Relaxed structures: Pb4SnS4Se

One point defect at a time was put into Pb4SnS4Se: S vacancy (next to 6 Pb); Sn interstitial; H interstitial. The perfect cell has 30 atoms. Its lattice was held, and the atoms relaxed.

Pb4SnS4Se (C2/m), relaxed in r2SCAN+rVV10:
{"group": "C2/m", "cell": {"a": 7.286, "b": 4.207, "c": 17.35, "beta": 98.05}, "sites": [["Pb", "4i", 0.1019, 0.5, 0.8061], ["Pb", "4i", 0.2022, 0, 0.6071], ["S", "4i", 0.0978, 0, 0.2935], ["S", "4i", 0.1979, 0.5, 0.0937], ["Se", "2d", 0, 0.5, 0.5], ["Sn", "2a", 0, 0, 0]]}

A neutral S vacancy (next to 6 Pb) in Pb4SnS4Se (C2/m), 30-atom cell, relaxed in r2SCAN:
29
Lattice="-6.3459 -3.6638 -0.0002 -0.0003 7.3281 0.0001 -0.0005 2.4425 -17.276" pbc="T T T"
Sn -4.23 2.463 -17.12
S -4.233 0.16 -15.658
S -6.225 3.569 -15.581
S -2.239 3.569 -15.579
Pb -6.175 1.333 -13.856
Pb -2.287 1.334 -13.856
Pb -4.231 4.631 -13.817
S -0.023 2.406 -12.152
S -2.096 6.07 -12.152
Pb -2.076 3.683 -10.561
Pb -0.042 7.347 -10.56
Pb -4.231 -0.057 -10.543
Se -2.089 1.169 -8.686
Se -0.029 4.833 -8.687
Se -4.232 4.952 -8.706
Pb -6.334 -1.209 -6.831
Pb -4.231 2.42 -6.825
Pb -2.128 6.119 -6.831
S -4.231 0.041 -5.233
S -6.339 3.635 -5.025
S -2.125 3.635 -5.025
Pb -6.333 1.243 -3.361
Pb -2.126 1.242 -3.362
Pb -4.229 4.911 -3.357
S -0.147 2.332 -1.607
S -4.232 2.657 -1.624
S -1.969 5.995 -1.608
Sn -6.324 -3.601 -0.044
Sn -2.131 3.726 -0.044

A neutral S vacancy (next to 6 Pb) in Pb4SnS4Se (C2/m), 30-atom cell, relaxed in PBEsol:
29
Lattice="-6.2671 -3.6183 0.0003 0.0004 7.2359 -0.0001 0.0007 2.4123 -17.062" pbc="T T T"
Sn -6.262 -1.206 -17.028
Sn -4.177 2.41 -17.019
Sn -2.092 6.03 -17.028
S -4.177 -0.011 -15.415
S -2.067 3.629 -15.403
S -0.02 7.247 -15.403
Pb -6.205 1.244 -13.693
Pb -2.15 1.244 -13.693
Pb -4.177 4.734 -13.68
S -6.265 -1.209 -12.065
S -2.09 6.027 -12.066
Pb -4.178 0.049 -10.428
Pb -6.232 3.599 -10.428
Pb -2.123 3.599 -10.428
Se -2.066 1.188 -8.6
Se -0.022 4.806 -8.6
Se -4.177 4.851 -8.601
Pb -4.178 2.412 -6.768
Pb -6.266 -1.203 -6.712
Pb -2.09 6.033 -6.713
S -4.178 0.002 -5.037
S -2.085 3.615 -5.016
S -0.004 7.233 -5.016
Pb -2.088 1.209 -3.302
Pb -4.178 4.824 -3.301
Pb 0 4.827 -3.302
S -4.178 2.418 -1.563
S -0.006 2.409 -1.574
S -2.083 6.027 -1.574

A neutral S vacancy (next to 6 Pb) in Pb4SnS4Se (C2/m), 30-atom cell, relaxed in r2SCAN+rVV10:
29
Lattice="-6.3098 -3.643 0 0 7.286 0 0 2.4287 -17.1793" pbc="T T T"
Sn -4.206 2.44 -17.057
S -4.207 0.102 -15.558
S -6.243 3.585 -15.507
S -2.17 3.586 -15.506
Pb -6.184 1.301 -13.769
Pb -2.228 1.301 -13.769
Pb -4.206 4.664 -13.737
S -0.008 2.404 -12.124
S -2.096 6.047 -12.124
Pb -4.207 -0.004 -10.49
Pb -2.104 3.64 -10.503
Pb 0 7.283 -10.503
Se -2.075 1.175 -8.656
Se -0.028 4.818 -8.656
Se -4.207 4.909 -8.674
Pb -6.306 -1.209 -6.772
Pb -4.207 2.417 -6.795
Pb -2.108 6.076 -6.772
S -4.207 0.027 -5.157
S -6.307 3.623 -5.03
S -2.107 3.623 -5.03
Pb -6.298 1.227 -3.323
Pb -2.115 1.227 -3.323
Pb -4.206 4.876 -3.323
S -0.09 2.36 -1.597
S -4.207 2.56 -1.607
S -2.014 6.002 -1.597
Sn -6.297 -3.601 0.002
Sn -2.114 3.685 0.002

A neutral Sn interstitial in Pb4SnS4Se (C2/m), 30-atom cell, relaxed in r2SCAN:
31
Lattice="-6.3459 -3.6638 -0.0002 -0.0003 7.3281 0.0001 -0.0005 2.4425 -17.276" pbc="T T T"
S -2.129 3.645 -15.855
S -4.306 0.162 -15.806
S -6.266 3.494 -15.776
Pb -2.085 1.221 -14.139
Pb -6.223 1.285 -14.125
Pb -4.22 4.899 -14.149
S -4.098 2.526 -12.753
S -6.284 -1.594 -12.313
S -2.407 6.333 -12.33
Pb -1.102 4.244 -10.952
Pb -4.299 -0.191 -10.472
Pb -0.194 7.345 -10.488
Sn -3.52 2.85 -10.108
Se -2.045 1.087 -8.505
Se -4.303 5.001 -8.482
Se -0.104 4.797 -8.24
Pb -4.333 2.376 -6.579
Pb -0.083 2.416 -6.624
Pb -2.164 6.042 -6.636
S -4.323 0.04 -5.001
S -6.323 3.539 -4.92
S -2.155 3.657 -4.918
Pb -2.186 1.18 -3.309
Pb -4.226 4.86 -3.296
Pb -0.008 4.874 -3.28
S -4.19 2.537 -1.675
S -0.135 2.319 -1.596
S -2.077 6.08 -1.631
Sn -0.057 0.051 -0.1
Sn -2.088 3.602 -0.103
Sn -4.21 -0.007 -0.049

A neutral Sn interstitial in Pb4SnS4Se (C2/m), 30-atom cell, relaxed in PBEsol:
31
Lattice="-6.2671 -3.6183 0.0003 0.0004 7.2359 -0.0001 0.0007 2.4123 -17.062" pbc="T T T"
S -4.258 0.093 -15.614
S -6.248 3.513 -15.593
S -2.07 3.634 -15.64
Pb -2.097 1.234 -13.982
Pb -4.16 4.834 -13.996
Pb -6.22 1.242 -13.942
S -4.12 2.49 -12.545
S -6.221 -1.522 -12.216
S -2.342 6.245 -12.226
Pb -1.109 4.19 -10.794
Pb -4.253 -0.192 -10.378
Pb -0.19 7.26 -10.404
Sn -3.487 2.77 -9.952
Se -1.992 1.049 -8.356
Se -4.241 4.934 -8.391
Se -0.05 4.75 -8.162
Pb -4.225 2.36 -6.5
Pb -0.058 2.374 -6.529
Pb -2.11 5.955 -6.539
S -4.229 0.034 -4.902
S -6.25 3.519 -4.874
S -2.117 3.575 -4.858
Pb -2.122 1.166 -3.253
Pb -4.185 4.805 -3.251
Pb -0.012 4.8 -3.238
S -4.176 2.447 -1.626
S -0.05 2.351 -1.577
S -2.096 6.005 -1.598
Sn -4.182 -0.001 -0.077
Sn -0.022 0.015 -0.082
Sn -2.079 3.597 -0.084

A neutral Sn interstitial in Pb4SnS4Se (C2/m), 30-atom cell, relaxed in r2SCAN+rVV10:
31
Lattice="-6.3098 -3.643 0 0 7.286 0 0 2.4287 -17.1793" pbc="T T T"
S -2.101 3.639 -15.758
S -4.28 0.148 -15.72
S -6.244 3.478 -15.693
Pb -2.074 1.223 -14.072
Pb -4.192 4.873 -14.084
Pb -6.215 1.263 -14.034
S -4.082 2.511 -12.676
S -6.249 -1.58 -12.259
S -2.387 6.295 -12.281
Pb -1.103 4.216 -10.885
Pb -4.282 -0.189 -10.425
Pb -0.194 7.295 -10.441
Sn -3.506 2.825 -10.051
Se -2.027 1.078 -8.446
Se -4.274 4.973 -8.432
Se -0.096 4.77 -8.197
Pb -0.078 2.395 -6.581
Pb -2.148 6.008 -6.592
Pb -4.293 2.371 -6.55
S -4.287 0.04 -4.962
S -6.291 3.525 -4.89
S -2.14 3.626 -4.889
Pb -2.165 1.173 -3.288
Pb -4.21 4.841 -3.277
Pb -0.009 4.839 -3.258
S -4.18 2.511 -1.655
S -0.106 2.319 -1.583
S -2.074 6.045 -1.615
Sn -4.197 -0.006 -0.064
Sn -0.039 0.039 -0.091
Sn -2.083 3.599 -0.093

A neutral H interstitial in Pb4SnS4Se (C2/m), 30-atom cell, relaxed in r2SCAN:
31
Lattice="-6.3459 -3.6638 -0.0002 -0.0003 7.3281 0.0001 -0.0005 2.4425 -17.276" pbc="T T T"
Sn -4.359 2.343 -17.268
S -4.196 0.034 -15.674
S -6.315 3.687 -15.667
S -2.165 3.66 -15.675
Pb -2.115 1.12 -13.989
Pb -0.22 4.71 -14.023
Pb -4.288 4.937 -13.969
S -4.377 2.391 -12.383
S -6.329 -1.185 -12.19
S -2.08 6.115 -12.208
H -3.428 2.673 -11.442
Pb -4.202 -0.096 -10.446
Pb -0.049 7.412 -10.439
Pb -1.844 3.876 -10.252
Se -6.219 1.282 -8.556
Se -2.069 1.27 -8.612
Se -4.171 4.912 -8.626
Pb -6.308 -1.216 -6.719
Pb -4.15 2.486 -6.688
Pb -2.087 6.169 -6.722
S -4.162 0.035 -5.042
S -6.302 3.693 -5.028
S -2.057 3.674 -5.028
Pb -2.12 1.204 -3.316
Pb -4.253 4.877 -3.32
Pb -0.015 4.855 -3.329
S -6.306 -1.197 -1.618
S -4.224 2.482 -1.598
S -2.07 6.098 -1.602
Sn -2.238 3.593 -0.033
Sn -0.091 7.191 -0.036

A neutral H interstitial in Pb4SnS4Se (C2/m), 30-atom cell, relaxed in PBEsol:
31
Lattice="-6.2671 -3.6183 0.0003 0.0004 7.2359 -0.0001 0.0007 2.4123 -17.062" pbc="T T T"
S -4.186 0.012 -15.48
S -6.265 3.607 -15.473
S -2.145 3.592 -15.502
Pb -0.19 4.682 -13.871
Pb -2.078 1.131 -13.806
Pb -4.222 4.873 -13.795
S -4.348 2.326 -12.218
S -0.012 2.427 -12.053
S -2.081 6.02 -12.062
H -3.409 2.666 -11.243
Pb -4.155 -0.088 -10.327
Pb -0.045 7.302 -10.323
Pb -1.815 3.816 -10.154
Se -2.072 1.24 -8.52
Se -4.138 4.82 -8.518
Se -6.144 1.258 -8.426
Pb -6.225 -1.207 -6.643
Pb -4.091 2.458 -6.61
Pb -2.061 6.083 -6.649
S -4.146 0.007 -4.97
S -6.239 3.62 -4.962
S -2.04 3.627 -4.951
Pb -6.252 1.206 -3.287
Pb -2.074 1.208 -3.278
Pb -4.168 4.832 -3.282
S -6.261 -1.21 -1.58
S -4.169 2.415 -1.567
S -2.077 6.021 -1.573
Sn -4.23 -0.034 -0.009
Sn -2.126 3.608 -0.031
Sn -0.018 7.183 -0.031

A neutral H interstitial in Pb4SnS4Se (C2/m), 30-atom cell, relaxed in r2SCAN+rVV10:
31
Lattice="-6.3098 -3.643 0 0 7.286 0 0 2.4287 -17.1793" pbc="T T T"
Sn -4.29 2.362 -17.176
S -4.193 0.027 -15.583
S -6.292 3.645 -15.577
S -2.162 3.626 -15.597
Pb -0.205 4.702 -13.958
Pb -2.094 1.127 -13.905
Pb -4.257 4.908 -13.893
S -4.366 2.359 -12.31
S -6.308 -1.189 -12.125
S -2.084 6.071 -12.14
H -3.439 2.684 -11.351
Pb -4.178 -0.089 -10.39
Pb -0.046 7.36 -10.386
Pb -1.832 3.84 -10.219
Se -2.069 1.253 -8.569
Se -4.158 4.871 -8.577
Se -6.191 1.268 -8.494
Pb -6.266 -1.211 -6.687
Pb -4.125 2.472 -6.661
Pb -2.073 6.126 -6.69
S -4.158 0.021 -5.009
S -6.274 3.657 -4.995
S -2.05 3.653 -4.989
Pb -6.305 1.199 -3.312
Pb -2.095 1.207 -3.298
Pb -4.209 4.858 -3.305
S -6.292 -1.209 -1.597
S -4.199 2.454 -1.58
S -2.073 6.063 -1.586
Sn -2.179 3.602 -0.034
Sn -0.05 7.192 -0.038
